Ca3CuAl3Si2 (P-62m)

Ca3CuAl3Si2 was modelled from Ca3NiAl3Si2 (P-62m) by replacing Ni by Cu.

How was it computed?
We optimised the atoms and lattice with plane-wave r2SCAN in our DFT code, keeping the symmetry. For comparison we relaxed it with PBEsol (our DFT code) and the machine-learned potential MACE-MPA-0.

Computing times, on virtual CPUs of a shared AMD EPYC server
Method | k-points | One run
r2SCAN (our DFT code) | 5×5×7 | 34 s on 1 CPU
PBEsol (our DFT code) | 5×5×7 | 19 s on 1 CPU
SCAN (VASP) | 5×5×7 | not given
OFR2 (VASP) | 5×5×7 | not given
HSE06 (our DFT code) | 5×5×7 | 53 s on 4 CPUs
HSEsol+SOC (our DFT code) | 5×5×7 | 2.8 min on 12 CPUs
MACE-MPA-0 | n/a | under 1 s on 1 CPU
One run is the wall time to compute the 9-atom cell from scratch, at fixed geometry with those k-points, plus any analysis of its bands, orbitals and charges, which differs between methods.

The resistivity is only the part that phonons cause in a perfect, ordered crystal, by the Boltzmann equation with harmonic phonons and no thermal expansion. In tests, half of 74 compounds measured 1.1 to 2 times r2SCAN's value, or 1.2 to 2.1 times PBEsol's, in part from their defects. A quarter measured more, carbides often several times as much, and a few about a third less than was computed. The mean over directions is the inverse of the mean conductivity, and is near a polycrystal's value.

What does the calculation predict?
Property | Method and value
Formation energy (eV/atom) | r2SCAN gives −0.449, PBEsol gives −0.440, MACE-MPA-0 gives −0.392
Volume per atom (Å³) | r2SCAN gives 19.86, PBEsol gives 19.40, MACE-MPA-0 gives 19.84
Resistivity from phonons at 300 K (mean over directions), in μΩ cm | r2SCAN gives 47.2, PBEsol gives 44.7
Bulk modulus (GPa) | PBEsol gives 69, MACE-MPA-0 gives 63

It has no band gap in r2SCAN. It has none in HSE06 or HSEsol+SOC either.

What is known of its stability?
At 0 K, r2SCAN finds no imaginary vibration in a supercell of 108 atoms.

Where are the atoms?
The crystal is hexagonal (P-62m). Its primitive cell in fractional coordinates:
a, b, c = 6.89, 6.89, 4.347 Å; α, β, γ = 90°, 90°, 120°
Al 0.7631 0 0.5
Al 0.2369 0.2369 0.5
Al 0 0.7631 0.5
Si 0.3333 0.6667 0.5
Si 0.6667 0.3333 0.5
Ca 0.4202 0 0
Ca 0.5798 0.5798 0
Ca 0 0.4202 0
Cu 0 0 0